Relaxed structures: Zr5CSb3

In Zr5CSb3, one Zr atom in 20 (17-fold site) was replaced by Na or Ti. All runs used one cell of 36 atoms, in which the atoms and the lattice relaxed.

Zr5CSb3 (P63/mcm), relaxed in r2SCAN:
{"group": "P6_3/mcm", "cell": {"a": 8.406, "c": 5.867}, "sites": [["C", "2b", 0, 0, 0], ["Sb", "6g", 0, 0.4039, 0.75], ["Zr", "4d", "1/3", "2/3", 0], ["Zr", "6g", 0, 0.2206, 0.25]]}

Zr5CSb3 (P63/mcm), relaxed in PBEsol:
{"group": "P6_3/mcm", "cell": {"a": 8.327, "c": 5.798}, "sites": [["C", "2b", 0, 0, 0], ["Sb", "6g", 0, 0.4039, 0.75], ["Zr", "4d", "1/3", "2/3", 0], ["Zr", "6g", 0, 0.2211, 0.25]]}

Zr5CSb3 (P63/mcm), relaxed in r2SCAN+SOC:
{"group": "P6_3/mcm", "cell": {"a": 8.405, "c": 5.869}, "sites": [["C", "2b", 0, 0, 0], ["Sb", "6g", 0, 0.4039, 0.75], ["Zr", "4d", "1/3", "2/3", 0], ["Zr", "6g", 0, 0.2206, 0.25]]}

Zr5CSb3 (P63/mcm), relaxed in HSE06:
{"group": "P6_3/mcm", "cell": {"a": 8.364, "c": 5.833}, "sites": [["C", "2b", 0, 0, 0], ["Sb", "6g", 0, 0.4046, 0.75], ["Zr", "4d", "1/3", "2/3", 0], ["Zr", "6g", 0, 0.2207, 0.25]]}

Na substituting for Zr (17-fold site) in Zr5CSb3 (P63/mcm), 1 in 20, relaxed in r2SCAN:
{"group": "Amm2", "cell": {"a": 11.783, "b": 14.477, "c": 8.488}, "sites": [["C", "4c", 0.1232, 0, 0.9989], ["C", "4c", 0.369, 0, 0.9866], ["Na", "2b", 0.5, 0, 0.2365], ["Sb", "2a", 0, 0, 0.5988], ["Sb", "2b", 0.5, 0, 0.6029], ["Sb", "4c", 0.2492, 0, 0.3988], ["Sb", "4d", 0, 0.2021, 0.2029], ["Sb", "4e", 0.5, 0.2009, 0.2083], ["Sb", "8f", 0.249, 0.2032, 0.7974], ["Zr", "2a", 0, 0, 0.2225], ["Zr", "4c", 0.2447, 0, 0.7691], ["Zr", "4d", 0, 0.1113, 0.8914], ["Zr", "4e", 0.5, 0.1065, 0.8985], ["Zr", "8f", 0.1244, 0.1666, 0.5001], ["Zr", "8f", 0.2504, 0.1082, 0.104], ["Zr", "8f", 0.3741, 0.1676, 0.506]]}

Na substituting for Zr (17-fold site) in Zr5CSb3 (P63/mcm), 1 in 20, relaxed in PBEsol:
{"group": "Amm2", "cell": {"a": 11.637, "b": 14.348, "c": 8.403}, "sites": [["C", "4c", 0.131, 0, 0.9874], ["C", "4c", 0.3768, 0, 0.9985], ["Na", "2a", 0, 0, 0.2366], ["Sb", "2a", 0, 0, 0.6027], ["Sb", "2b", 0.5, 0, 0.5978], ["Sb", "4c", 0.2507, 0, 0.3998], ["Sb", "4d", 0, 0.2008, 0.2079], ["Sb", "4e", 0.5, 0.202, 0.2027], ["Sb", "8f", 0.2507, 0.2031, 0.7975], ["Zr", "2b", 0.5, 0, 0.2218], ["Zr", "4c", 0.2556, 0, 0.7696], ["Zr", "4d", 0, 0.1072, 0.8972], ["Zr", "4e", 0.5, 0.1117, 0.8902], ["Zr", "8f", 0.1257, 0.1677, 0.5058], ["Zr", "8f", 0.2499, 0.1089, 0.1052], ["Zr", "8f", 0.3755, 0.1668, 0.5001]]}

Na substituting for Zr (17-fold site) in Zr5CSb3 (P63/mcm), 1 in 20, relaxed in r2SCAN+SOC:
{"group": "Amm2", "cell": {"a": 11.787, "b": 14.476, "c": 8.487}, "sites": [["C", "4c", 0.1232, 0, 0.9989], ["C", "4c", 0.369, 0, 0.9866], ["Na", "2b", 0.5, 0, 0.2365], ["Sb", "2a", 0, 0, 0.5985], ["Sb", "2b", 0.5, 0, 0.6029], ["Sb", "4c", 0.2491, 0, 0.3988], ["Sb", "4d", 0, 0.202, 0.2028], ["Sb", "4e", 0.5, 0.2009, 0.2083], ["Sb", "8f", 0.249, 0.2031, 0.7976], ["Zr", "2a", 0, 0, 0.2223], ["Zr", "4c", 0.2446, 0, 0.7693], ["Zr", "4d", 0, 0.1113, 0.8912], ["Zr", "4e", 0.5, 0.1065, 0.8985], ["Zr", "8f", 0.1244, 0.1667, 0.5001], ["Zr", "8f", 0.2503, 0.1082, 0.1041], ["Zr", "8f", 0.3741, 0.1676, 0.506]]}

Na substituting for Zr (17-fold site) in Zr5CSb3 (P63/mcm), 1 in 20, relaxed in HSE06:
{"group": "Amm2", "cell": {"a": 11.711, "b": 14.408, "c": 8.445}, "sites": [["C", "4c", 0.1312, 0, 0.987], ["C", "4c", 0.3769, 0, 0.9991], ["Na", "2a", 0, 0, 0.2368], ["Sb", "2a", 0, 0, 0.6022], ["Sb", "2b", 0.5, 0, 0.5981], ["Sb", "4c", 0.2506, 0, 0.3993], ["Sb", "4d", 0, 0.2012, 0.209], ["Sb", "4e", 0.5, 0.2025, 0.2031], ["Sb", "8f", 0.251, 0.2034, 0.7971], ["Zr", "2b", 0.5, 0, 0.2231], ["Zr", "4c", 0.2552, 0, 0.7686], ["Zr", "4d", 0, 0.1067, 0.8984], ["Zr", "4e", 0.5, 0.1113, 0.8912], ["Zr", "8f", 0.126, 0.1676, 0.5061], ["Zr", "8f", 0.2497, 0.1083, 0.104], ["Zr", "8f", 0.3756, 0.1665, 0.4998]]}

Ti substituting for Zr (17-fold site) in Zr5CSb3 (P63/mcm), 1 in 20, relaxed in r2SCAN:
{"group": "Amm2", "cell": {"a": 11.724, "b": 14.522, "c": 8.408}, "sites": [["C", "4c", 0.1256, 0, 0.0006], ["C", "4c", 0.3771, 0, 0.0017], ["Sb", "2a", 0, 0, 0.5974], ["Sb", "2b", 0.5, 0, 0.5906], ["Sb", "4c", 0.2491, 0, 0.4056], ["Sb", "4d", 0, 0.2017, 0.2039], ["Sb", "4e", 0.5, 0.1963, 0.2008], ["Sb", "8f", 0.2507, 0.2019, 0.7997], ["Ti", "2b", 0.5, 0, 0.1826], ["Zr", "2a", 0, 0, 0.2246], ["Zr", "4c", 0.2535, 0, 0.7813], ["Zr", "4d", 0, 0.1097, 0.891], ["Zr", "4e", 0.5, 0.1127, 0.884], ["Zr", "8f", 0.1248, 0.1674, 0.5019], ["Zr", "8f", 0.2481, 0.1101, 0.1132], ["Zr", "8f", 0.3751, 0.1676, 0.5019]]}

Ti substituting for Zr (17-fold site) in Zr5CSb3 (P63/mcm), 1 in 20, relaxed in PBEsol:
{"group": "Amm2", "cell": {"a": 11.585, "b": 14.39, "c": 8.321}, "sites": [["C", "4c", 0.1256, 0, 0.0006], ["C", "4c", 0.3769, 0, 0.0019], ["Sb", "2a", 0, 0, 0.5969], ["Sb", "2b", 0.5, 0, 0.5904], ["Sb", "4c", 0.2496, 0, 0.4055], ["Sb", "4d", 0, 0.2017, 0.2033], ["Sb", "4e", 0.5, 0.197, 0.2011], ["Sb", "8f", 0.2505, 0.2019, 0.7994], ["Ti", "2b", 0.5, 0, 0.1908], ["Zr", "2a", 0, 0, 0.2233], ["Zr", "4c", 0.2526, 0, 0.7806], ["Zr", "4d", 0, 0.1102, 0.8902], ["Zr", "4e", 0.5, 0.112, 0.8852], ["Zr", "8f", 0.1249, 0.1671, 0.5015], ["Zr", "8f", 0.2495, 0.1103, 0.1131], ["Zr", "8f", 0.3752, 0.1675, 0.5015]]}

Ti substituting for Zr (17-fold site) in Zr5CSb3 (P63/mcm), 1 in 20, relaxed in r2SCAN+SOC:
{"group": "Amm2", "cell": {"a": 11.728, "b": 14.519, "c": 8.406}, "sites": [["C", "4c", 0.123, 0, 0.0016], ["C", "4c", 0.3744, 0, 0.0007], ["Sb", "2a", 0, 0, 0.5906], ["Sb", "2b", 0.5, 0, 0.5976], ["Sb", "4c", 0.2509, 0, 0.4055], ["Sb", "4d", 0, 0.1963, 0.2009], ["Sb", "4e", 0.5, 0.2018, 0.2039], ["Sb", "8f", 0.2493, 0.2019, 0.7997], ["Ti", "2a", 0, 0, 0.1831], ["Zr", "2b", 0.5, 0, 0.2244], ["Zr", "4c", 0.2466, 0, 0.7813], ["Zr", "4d", 0, 0.1127, 0.8841], ["Zr", "4e", 0.5, 0.1098, 0.8911], ["Zr", "8f", 0.1249, 0.1676, 0.5019], ["Zr", "8f", 0.2517, 0.1101, 0.1131], ["Zr", "8f", 0.3752, 0.1673, 0.5019]]}

Ti substituting for Zr (17-fold site) in Zr5CSb3 (P63/mcm), 1 in 20, relaxed in HSE06:
{"group": "Amm2", "cell": {"a": 11.655, "b": 14.452, "c": 8.363}, "sites": [["C", "4c", 0.1225, 0, 0.0029], ["C", "4c", 0.3744, 0, 0.0003], ["Sb", "2a", 0, 0, 0.5894], ["Sb", "2b", 0.5, 0, 0.5961], ["Sb", "4c", 0.251, 0, 0.4065], ["Sb", "4d", 0, 0.1966, 0.2005], ["Sb", "4e", 0.5, 0.202, 0.2044], ["Sb", "8f", 0.2492, 0.2021, 0.7997], ["Ti", "2a", 0, 0, 0.1814], ["Zr", "2b", 0.5, 0, 0.2247], ["Zr", "4c", 0.2461, 0, 0.7814], ["Zr", "4d", 0, 0.1129, 0.8834], ["Zr", "4e", 0.5, 0.1098, 0.8902], ["Zr", "8f", 0.125, 0.1676, 0.5016], ["Zr", "8f", 0.2527, 0.1102, 0.1138], ["Zr", "8f", 0.3752, 0.1676, 0.5022]]}
